Relaxed structures: Na2Se3

In Na2Se3, every Se atom was replaced by S or Te. Each began in the structure of Na2Se3, and the atoms and the lattice relaxed within its symmetry.

Na2S3 (Cmc21), held on the lattice of Na2Se3, relaxed in PBEsol (GPAW):
{"group": "Cmc2_1", "cell": {"a": 7.296, "b": 9.475, "c": 6.847}, "sites": [["Na", "4a", 0, 0.105, 0.3885], ["Na", "4a", 0, 0.4054, 0.1546], ["S", "4a", 0, 0.1977, 0.8139], ["S", "8b", 0.2311, 0.1557, 0.991]]}
